SnW3Se5Te3 (P3m1)

This crystal was modelled from VPt3Se5Te3 (P3m1; itself made from PtSe2 by substitution) by replacing Pt by W, then replacing V by Sn.

Our DFT code relaxed the cell in rVV10, with our DFT code's soft PAW datasets, plane waves to 420 eV, Gaussian smearing of 0.1 eV. That geometry also served for the hybrid HSE06 (our DFT code). A copy was also relaxed with r2SCAN+rVV10 (VASP) and LDA (VASP).

Computing times, on virtual CPUs of a shared AMD EPYC server
Method | k-points | One run
rVV10 (our DFT code) | 10×10×1 | 74 s on 1 CPU
LDA (VASP) | 10×10×1 | not given
r2SCAN+rVV10 (VASP) | 10×10×1 | not given
TM (VASP) | 10×10×1 | not given
HSE06 (our DFT code) | 10×10×1 | 2.4 min on 8 CPUs
HSE12 (our DFT code) | 6×6×1 | 3.1 min on 2 CPUs
One run is the wall time to compute the 12-atom cell from scratch, at fixed geometry with those k-points, plus any analysis of its bands, orbitals and charges, which differs between methods.

An atom moved by 1.1 Å as the cell relaxed, so its bonds may not be those that it was built with. A machine-learned potential finds that this structure, once disturbed, distorts and gains at least 149 meV per atom. rVV10: This metal's shear constants change too much with the k-mesh or smearing to give. HSE06 tends to make a metal's bands too wide and its moments too large, so a GGA is often nearer to measurement. The density of states is a broadened average over interpolated bands, and can be 20% or more from the value at the Fermi level itself. The geometry comes from the rVV10 functional, which tends to make lattice constants too large, by up to about 3%.

The crystal is trigonal (P3m1). Its primitive cell in extended XYZ format, in Å:
12
Lattice="3.5011 0 0 -1.7506 3.0321 0 0 0 28.421" pbc="T T T"
Sn 0 0 15.005
Se 1.751 1.011 4.553
Se 0 2.021 1.569
Se 0 2.021 16.814
Se 1.751 1.011 26.711
Se 0 2.021 23.708
Te 1.751 1.011 11.503
Te 0 2.021 8.097
Te 1.751 1.011 20.164
W 0 0 28.351
W 0 0 6.168
W 0 0 22.094

Method | Formation energy (eV/atom) | Volume per atom (Å³) | Bulk modulus (GPa) | Density of states within 0.4 eV of E_F (states/eV per atom)
rVV10 | −0.026 | 25.14 | 37 | 0.49
HSE06 | n/a | n/a | n/a | 0.33
r2SCAN+rVV10 | −0.099 | 24.48 | n/a | 0.39
LDA | −0.111 | 22.69 | n/a | 0.44

It has no band gap in rVV10, and the states at the Fermi level are mainly W d, Te p and Se p. It has none in HSE06 either.